Relaxed structures: SnPtS2Se2

Biaxial strain was applied to a sheet of SnPtS2Se2 in its plane. Positive strain is tensile. Only the atoms relaxed in the strained cells.

A sheet of SnPtS2Se2, relaxed in PBE (GPAW):
6
Lattice="6.4112 0 0 0 3.7138 0 0 0 16.1328" pbc="T T F"
Se 2.008 0 6.504
S 5.476 1.857 6.818
Pt 0 0 8.066
Sn 3.206 1.857 8.066
S 0.935 1.857 9.315
Se 4.403 0 9.629

A sheet of SnPtS2Se2, +0.8% biaxial strain in its plane, relaxed in PBE (GPAW):
6
Lattice="6.4622 0 0 0 3.7438 0 0 0 16.1328" pbc="T T F"
Se 2.021 0 6.517
S 5.522 1.872 6.829
Pt 0 0 8.066
Sn 3.231 1.872 8.066
S 0.94 1.872 9.304
Se 4.441 0 9.616

A sheet of SnPtS2Se2, +1.6% biaxial strain in its plane, relaxed in PBE (GPAW):
6
Lattice="6.5135 0 0 0 3.7735 0 0 0 16.1328" pbc="T T F"
Se 2.034 0 6.53
S 5.569 1.887 6.84
Pt 0 0 8.066
Sn 3.257 1.887 8.066
S 0.944 1.887 9.292
Se 4.479 0 9.603

A sheet of SnPtS2Se2, +2.4% biaxial strain in its plane, relaxed in PBE (GPAW):
6
Lattice="6.5648 0 0 0 3.8032 0 0 0 16.1328" pbc="T T F"
Se 2.048 0 6.543
S 5.616 1.902 6.851
Pt 0 0 8.066
Sn 3.282 1.902 8.066
S 0.948 1.902 9.282
Se 4.517 0 9.59
